Relaxed structures: BaCa2MgSe4

In BaCa2MgSe4, one Se atom in 16 (next to 4 Ca) was replaced by Cl, Br or I. All runs used one cell of 32 atoms, in which the atoms and the lattice relaxed.

Cl substituting for Se (next to 4 Ca) in BaCa2MgSe4 (Cmcm), 1 in 16, relaxed in r2SCAN:
{"group": "P-1", "cell": {"a": 7.483, "b": 8.544, "c": 15.296, "alpha": 73.8, "beta": 83.55, "gamma": 73.37}, "sites": [["Ba", "2i", 0.233, 0.8055, 0.2721], ["Ba", "2i", 0.2331, 0.3124, 0.2583], ["Ca", "2i", 0.2557, 0.9099, 0.5533], ["Ca", "2i", 0.2571, 0.4086, 0.553], ["Ca", "2i", 0.2685, 0.7014, 0.95], ["Ca", "2i", 0.2687, 0.2137, 0.9504], ["Cl", "1a", 0, 0, 0], ["Mg", "2i", 0.3069, 0.5468, 0.7529], ["Mg", "2i", 0.3095, 0.0466, 0.752], ["Se", "1c", 0, 0.5, 0], ["Se", "2i", 0.004, 0.7504, 0.4964], ["Se", "2i", 0.1124, 0.8448, 0.7573], ["Se", "2i", 0.113, 0.3423, 0.7562], ["Se", "2i", 0.4658, 0.5765, 0.1193], ["Se", "2i", 0.4739, 0.0713, 0.1171], ["Se", "2i", 0.4777, 0.9405, 0.3857], ["Se", "2i", 0.4802, 0.4346, 0.3854]]}

Cl substituting for Se (next to 4 Ca) in BaCa2MgSe4 (Cmcm), 1 in 16, relaxed in PBEsol:
{"group": "P-1", "cell": {"a": 7.393, "b": 8.467, "c": 15.088, "alpha": 73.71, "beta": 82.89, "gamma": 73.33}, "sites": [["Ba", "2i", 0.2386, 0.3095, 0.2616], ["Ba", "2i", 0.2391, 0.8034, 0.2733], ["Ca", "2i", 0.2531, 0.9094, 0.5552], ["Ca", "2i", 0.2552, 0.4085, 0.5546], ["Ca", "2i", 0.268, 0.2127, 0.951], ["Ca", "2i", 0.2684, 0.7019, 0.9505], ["Cl", "1a", 0, 0, 0], ["Mg", "2i", 0.2997, 0.5478, 0.7544], ["Mg", "2i", 0.3037, 0.0477, 0.7525], ["Se", "1c", 0, 0.5, 0], ["Se", "2i", 0.0033, 0.75, 0.4972], ["Se", "2i", 0.1021, 0.8469, 0.759], ["Se", "2i", 0.1027, 0.3435, 0.7579], ["Se", "2i", 0.4649, 0.5766, 0.1197], ["Se", "2i", 0.4726, 0.0712, 0.1178], ["Se", "2i", 0.4781, 0.9398, 0.387], ["Se", "2i", 0.4815, 0.4339, 0.3861]]}

Br substituting for Se (next to 4 Ca) in BaCa2MgSe4 (Cmcm), 1 in 16, relaxed in r2SCAN:
{"group": "P-1", "cell": {"a": 7.493, "b": 8.578, "c": 15.306, "alpha": 73.75, "beta": 84.07, "gamma": 73.32}, "sites": [["Ba", "2i", 0.2308, 0.8066, 0.2714], ["Ba", "2i", 0.2311, 0.3131, 0.2568], ["Br", "1a", 0, 0, 0], ["Ca", "2i", 0.2567, 0.9102, 0.5525], ["Ca", "2i", 0.2575, 0.4086, 0.5526], ["Ca", "2i", 0.2719, 0.697, 0.9478], ["Ca", "2i", 0.2738, 0.2179, 0.9485], ["Mg", "2i", 0.3091, 0.5473, 0.7509], ["Mg", "2i", 0.3105, 0.0467, 0.7514], ["Se", "1c", 0, 0.5, 0], ["Se", "2i", 0.0047, 0.7506, 0.4958], ["Se", "2i", 0.1152, 0.8443, 0.7556], ["Se", "2i", 0.1158, 0.3431, 0.7547], ["Se", "2i", 0.4627, 0.5763, 0.12], ["Se", "2i", 0.4724, 0.0719, 0.1171], ["Se", "2i", 0.4767, 0.941, 0.3853], ["Se", "2i", 0.4779, 0.4349, 0.3856]]}

Br substituting for Se (next to 4 Ca) in BaCa2MgSe4 (Cmcm), 1 in 16, relaxed in PBEsol:
{"group": "P-1", "cell": {"a": 7.402, "b": 8.501, "c": 15.103, "alpha": 73.67, "beta": 83.73, "gamma": 73.26}, "sites": [["Ba", "2i", 0.236, 0.8053, 0.272], ["Ba", "2i", 0.2364, 0.3111, 0.2582], ["Br", "1a", 0, 0, 0], ["Ca", "2i", 0.2547, 0.9098, 0.5539], ["Ca", "2i", 0.2559, 0.4085, 0.5538], ["Ca", "2i", 0.2716, 0.6976, 0.9477], ["Ca", "2i", 0.273, 0.2176, 0.9485], ["Mg", "2i", 0.3034, 0.5481, 0.7516], ["Mg", "2i", 0.3054, 0.048, 0.7515], ["Se", "1c", 0, 0.5, 0], ["Se", "2i", 0.0051, 0.7507, 0.4952], ["Se", "2i", 0.1065, 0.8462, 0.7565], ["Se", "2i", 0.1065, 0.3446, 0.7557], ["Se", "2i", 0.4613, 0.5768, 0.1203], ["Se", "2i", 0.4713, 0.0719, 0.1174], ["Se", "2i", 0.4763, 0.9408, 0.3864], ["Se", "2i", 0.478, 0.4344, 0.3863]]}

I substituting for Se (next to 4 Ca) in BaCa2MgSe4 (Cmcm), 1 in 16, relaxed in r2SCAN:
{"group": "P-1", "cell": {"a": 7.518, "b": 8.631, "c": 15.324, "alpha": 73.67, "beta": 85.02, "gamma": 73.24}, "sites": [["Ba", "2i", 0.2268, 0.8084, 0.2706], ["Ba", "2i", 0.2278, 0.3151, 0.2527], ["Ca", "2i", 0.2581, 0.4086, 0.5517], ["Ca", "2i", 0.2584, 0.9109, 0.5509], ["Ca", "2i", 0.2768, 0.6906, 0.9444], ["Ca", "2i", 0.2812, 0.2239, 0.9457], ["I", "1a", 0, 0, 0], ["Mg", "2i", 0.3123, 0.0468, 0.7504], ["Mg", "2i", 0.313, 0.5478, 0.7478], ["Se", "1c", 0, 0.5, 0], ["Se", "2i", 0.0065, 0.7512, 0.494], ["Se", "2i", 0.1199, 0.8435, 0.7528], ["Se", "2i", 0.1203, 0.3444, 0.7524], ["Se", "2i", 0.4581, 0.5765, 0.121], ["Se", "2i", 0.4705, 0.0731, 0.117], ["Se", "2i", 0.4741, 0.4352, 0.3859], ["Se", "2i", 0.475, 0.9422, 0.3846]]}

I substituting for Se (next to 4 Ca) in BaCa2MgSe4 (Cmcm), 1 in 16, relaxed in PBEsol:
{"group": "P-1", "cell": {"a": 7.418, "b": 8.556, "c": 15.121, "alpha": 73.59, "beta": 84.82, "gamma": 73.16}, "sites": [["Ba", "2i", 0.2322, 0.8073, 0.2705], ["Ba", "2i", 0.2335, 0.3131, 0.2537], ["Ca", "2i", 0.2567, 0.9106, 0.5521], ["Ca", "2i", 0.2568, 0.4085, 0.5528], ["Ca", "2i", 0.2766, 0.6911, 0.9439], ["Ca", "2i", 0.2803, 0.2241, 0.9453], ["I", "1a", 0, 0, 0], ["Mg", "2i", 0.3066, 0.0484, 0.7503], ["Mg", "2i", 0.3073, 0.5489, 0.7482], ["Se", "1c", 0, 0.5, 0], ["Se", "2i", 0.0077, 0.7515, 0.4926], ["Se", "2i", 0.111, 0.3463, 0.753], ["Se", "2i", 0.1111, 0.8454, 0.7533], ["Se", "2i", 0.4561, 0.5773, 0.1212], ["Se", "2i", 0.4691, 0.0728, 0.1173], ["Se", "2i", 0.4738, 0.4348, 0.3864], ["Se", "2i", 0.4747, 0.942, 0.3854]]}
